Relaxed structures: In3Ga5N8

One point defect at a time was put into In3Ga5N8: N vacancy (site 6 of 8); Ga vacancy (site 4 of 5). The perfect cell has 32 atoms. Its lattice was held, and the atoms relaxed.

In3Ga5N8 (Pm), relaxed in r2SCAN:
{"group": "Pm", "cell": {"a": 5.387, "b": 3.303, "c": 11.556, "beta": 90.01}, "sites": [["Ga", "1a", 0.4961, 0, 0.6754], ["Ga", "1a", 0.5059, 0, 0.1588], ["Ga", "1a", 0, 0, 0.3202], ["Ga", "1b", 0.0067, 0.5, 0.0892], ["Ga", "1b", 0.4994, 0.5, 0.923], ["In", "1a", 0.9996, 0, 0.8426], ["In", "1b", 0.5018, 0.5, 0.4113], ["In", "1b", 0.9997, 0.5, 0.5791], ["N", "1a", 0.1346, 0, 0.1639], ["N", "1a", 0.14, 0, 0.6711], ["N", "1a", 0.5984, 0, 0.8392], ["N", "1a", 0.6396, 0, 0.3149], ["N", "1b", 0.1016, 0.5, 0.3993], ["N", "1b", 0.1411, 0.5, 0.9356], ["N", "1b", 0.601, 0.5, 0.5948], ["N", "1b", 0.6345, 0.5, 0.0818]]}

In3Ga5N8 (Pm), relaxed in PBEsol:
{"group": "Pm", "cell": {"a": 5.385, "b": 3.299, "c": 11.537, "beta": 90.01}, "sites": [["Ga", "1a", 0.0001, 0, 0.3205], ["Ga", "1a", 0.4966, 0, 0.6751], ["Ga", "1a", 0.5054, 0, 0.1589], ["Ga", "1b", 0.0061, 0.5, 0.0892], ["Ga", "1b", 0.4996, 0.5, 0.9229], ["In", "1a", 0.9993, 0, 0.8423], ["In", "1b", 0.5015, 0.5, 0.4115], ["In", "1b", 0.9994, 0.5, 0.5791], ["N", "1a", 0.1344, 0, 0.1639], ["N", "1a", 0.1401, 0, 0.671], ["N", "1a", 0.599, 0, 0.8391], ["N", "1a", 0.6395, 0, 0.3153], ["N", "1b", 0.1022, 0.5, 0.3996], ["N", "1b", 0.141, 0.5, 0.9353], ["N", "1b", 0.6015, 0.5, 0.5946], ["N", "1b", 0.6343, 0.5, 0.0819]]}

In3Ga5N8 (Pm), relaxed in r2SCAN+D3(BJ):
{"group": "Pm", "cell": {"a": 5.371, "b": 3.293, "c": 11.523, "beta": 90.01}, "sites": [["Ga", "1a", 0.0001, 0, 0.3202], ["Ga", "1a", 0.4962, 0, 0.6754], ["Ga", "1a", 0.5058, 0, 0.1586], ["Ga", "1b", 0.0065, 0.5, 0.0893], ["Ga", "1b", 0.4995, 0.5, 0.923], ["In", "1a", 0.9995, 0, 0.8426], ["In", "1b", 0.5019, 0.5, 0.4114], ["In", "1b", 0.9996, 0.5, 0.579], ["N", "1a", 0.1347, 0, 0.1639], ["N", "1a", 0.14, 0, 0.6712], ["N", "1a", 0.5983, 0, 0.8392], ["N", "1a", 0.6396, 0, 0.3148], ["N", "1b", 0.1016, 0.5, 0.3993], ["N", "1b", 0.1412, 0.5, 0.9357], ["N", "1b", 0.6009, 0.5, 0.5948], ["N", "1b", 0.6346, 0.5, 0.0818]]}

A neutral N vacancy (site 6 of 8) in In3Ga5N8 (Pm), 32-atom cell, relaxed in r2SCAN:
31
Lattice="-5.3869 3.3032 -0.0005 5.3869 3.3032 0.0005 -0.001 -3.3032 -11.5555" pbc="T T T"
N 1.962 -1.652 -10.597
N 1.966 1.652 -10.621
Ga -0.042 -1.652 -10.526
Ga -0.037 1.652 -10.524
Ga -2.733 -0.006 -9.715
N -0.733 -0.002 -9.665
Ga 2.654 0.006 -9.715
N -0.733 3.305 -9.665
N -3.463 -0.022 -7.921
Ga -0.019 0 -7.85
N 1.923 0.022 -7.921
Ga -0.019 3.303 -7.85
N -0.611 1.652 -6.95
N 4.856 1.652 -6.909
In -2.779 1.652 -6.777
In 2.711 1.652 -6.787
In -0.061 1.652 -4.885
In 0.311 4.955 -4.868
N 2.075 1.652 -4.694
N -0.758 -0.05 -3.842
N -0.758 3.354 -3.842
Ga 2.724 3.191 -3.723
Ga -2.663 3.416 -3.724
N -3.22 3.312 -1.85
In -0.002 0 -1.838
In -0.002 3.304 -1.838
N 2.166 3.295 -1.85
Ga -2.684 1.652 -0.89
Ga 2.704 1.652 -0.854
N -0.755 1.652 -0.758
N -0.754 4.955 -0.752

A neutral N vacancy (site 6 of 8) in In3Ga5N8 (Pm), 32-atom cell, relaxed in PBEsol:
31
Lattice="-5.3848 3.2994 -0.0007 5.3848 3.2994 0.0007 -0.0015 -3.2994 -11.5372" pbc="T T T"
N 1.962 -1.65 -10.58
N 1.966 1.65 -10.6
Ga -0.04 -1.65 -10.51
Ga -0.035 1.65 -10.507
Ga -2.729 -0.004 -9.697
Ga 2.655 0.004 -9.696
N -0.733 -0.002 -9.649
N -0.733 3.301 -9.649
N -3.463 -0.017 -7.9
N 1.922 0.017 -7.899
Ga -0.021 0.001 -7.833
Ga -0.021 3.299 -7.833
N -0.617 1.65 -6.934
N 4.848 1.65 -6.896
In 2.708 1.65 -6.776
In -2.777 1.65 -6.746
In -0.056 1.65 -4.877
In 0.297 4.949 -4.864
N 2.075 1.65 -4.693
N -0.755 -0.05 -3.837
N -0.755 3.349 -3.837
Ga 2.723 3.195 -3.728
Ga -2.662 3.404 -3.728
N -3.222 3.305 -1.853
N 2.163 3.294 -1.852
In 0.001 -0.001 -1.839
In 0.001 3.3 -1.839
Ga -2.684 1.65 -0.89
Ga 2.701 1.65 -0.86
N -0.753 1.65 -0.76
N -0.754 4.949 -0.754

A neutral N vacancy (site 6 of 8) in In3Ga5N8 (Pm), 32-atom cell, relaxed in r2SCAN+D3(BJ):
31
Lattice="-5.3706 3.2928 -0.0006 5.3706 3.2928 0.0006 -0.0012 -3.2928 -11.5232" pbc="T T T"
N 1.956 -1.646 -10.567
N 1.959 1.646 -10.591
Ga -0.041 -1.646 -10.496
Ga -0.037 1.646 -10.493
Ga -2.723 -0.005 -9.688
Ga 2.647 0.005 -9.688
N -0.731 -0.002 -9.638
N -0.731 3.295 -9.638
N -3.451 -0.021 -7.898
N 1.919 0.021 -7.898
Ga -0.018 0 -7.827
Ga -0.018 3.293 -7.827
N -0.61 1.646 -6.932
N 4.845 1.646 -6.884
In -2.77 1.646 -6.753
In 2.706 1.646 -6.765
In -0.062 1.646 -4.874
In 0.319 4.939 -4.85
N 2.068 1.646 -4.683
N -0.757 -0.051 -3.833
N -0.757 3.344 -3.833
Ga 2.712 3.186 -3.717
Ga -2.658 3.399 -3.718
In -0.003 0 -1.835
N -3.212 3.3 -1.847
In -0.003 3.293 -1.835
N 2.159 3.285 -1.847
Ga -2.679 1.646 -0.888
Ga 2.694 1.646 -0.854
N -0.754 1.646 -0.755
N -0.753 4.939 -0.749

A neutral Ga vacancy (site 4 of 5) in In3Ga5N8 (Pm), 32-atom cell, spin-polarized, relaxed in r2SCAN:
31
Lattice="-5.3869 3.3032 -0.0005 5.3869 3.3032 0.0005 -0.001 -3.3032 -11.5555" pbc="T T T"
N 1.978 -1.666 -10.587
N 1.978 1.666 -10.587
Ga -0.022 -1.647 -10.524
Ga -0.022 1.647 -10.524
Ga -2.714 0 -9.692
N -0.723 0 -9.669
Ga 2.67 0 -9.738
N -0.719 3.303 -9.686
N 1.93 0 -7.972
N -3.455 0 -7.91
Ga 0 0 -7.864
Ga -0.008 3.303 -7.874
N 4.821 1.647 -6.974
N -0.566 1.656 -6.974
In 2.67 1.631 -6.831
In -2.717 1.673 -6.832
In -0.032 1.673 -4.898
In -0.032 4.933 -4.898
N 2.078 1.442 -4.796
N -3.309 1.862 -4.796
N -0.635 0 -3.811
N -0.751 3.303 -3.792
Ga -2.666 3.303 -3.712
In 0.036 3.303 -1.858
In -0.026 0 -1.804
N -3.231 3.303 -1.832
N 2.127 3.303 -1.526
Ga 2.734 1.591 -0.841
Ga -2.653 1.712 -0.841
N -0.735 1.676 -0.745
N -0.735 4.93 -0.745

A neutral Ga vacancy (site 4 of 5) in In3Ga5N8 (Pm), 32-atom cell, spin-polarized, relaxed in PBEsol:
31
Lattice="-5.3848 3.2994 -0.0007 5.3848 3.2994 0.0007 -0.0015 -3.2994 -11.5372" pbc="T T T"
N 1.98 -1.665 -10.565
N 1.98 1.665 -10.565
Ga -0.016 -1.646 -10.511
Ga -0.016 1.646 -10.511
Ga -2.705 0 -9.682
N -0.716 0 -9.651
Ga 2.675 0 -9.728
N -0.715 3.299 -9.667
N 1.936 0 -7.954
N -3.446 0 -7.894
Ga -0.004 3.299 -7.853
Ga 0.004 0 -7.843
N 4.824 1.645 -6.951
N -0.561 1.655 -6.952
In 2.678 1.63 -6.812
In -2.707 1.669 -6.812
In -0.032 1.654 -4.87
In -0.032 4.945 -4.87
N 2.073 1.43 -4.795
N -3.312 1.869 -4.796
N -0.714 0 -3.809
N -0.748 3.299 -3.78
Ga -2.665 3.299 -3.697
In -0.053 0 -1.829
N -3.248 3.299 -1.829
In 0.069 3.299 -1.848
N 2.145 3.299 -1.563
Ga 2.723 1.606 -0.858
Ga -2.662 1.694 -0.858
N -0.737 1.676 -0.747
N -0.737 4.923 -0.747

A neutral Ga vacancy (site 4 of 5) in In3Ga5N8 (Pm), 32-atom cell, spin-polarized, relaxed in r2SCAN+D3(BJ):
31
Lattice="-5.3706 3.2928 -0.0006 5.3706 3.2928 0.0006 -0.0012 -3.2928 -11.5232" pbc="T T T"
N 1.973 -1.66 -10.559
N 1.973 1.66 -10.559
Ga -0.02 -1.641 -10.494
Ga -0.02 1.641 -10.494
Ga -2.704 0 -9.667
Ga 2.665 0 -9.711
N -0.716 3.293 -9.66
N -0.72 0 -9.642
N -3.444 0 -7.89
N 1.926 0 -7.948
Ga -0.008 3.293 -7.852
Ga 0 0 -7.841
N 4.807 1.642 -6.954
N -0.564 1.651 -6.954
In 2.662 1.627 -6.808
In -2.709 1.666 -6.809
In -0.034 1.667 -4.883
In -0.034 4.918 -4.883
N 2.072 1.444 -4.775
N -3.299 1.849 -4.776
N -0.654 0 -3.802
N -0.75 3.293 -3.78
Ga -2.659 3.293 -3.697
In 0.046 3.293 -1.855
In -0.033 0 -1.803
N -3.227 3.293 -1.826
N 2.131 3.293 -1.533
Ga 2.727 1.585 -0.841
Ga -2.644 1.708 -0.842
N -0.731 1.674 -0.743
N -0.731 4.912 -0.743
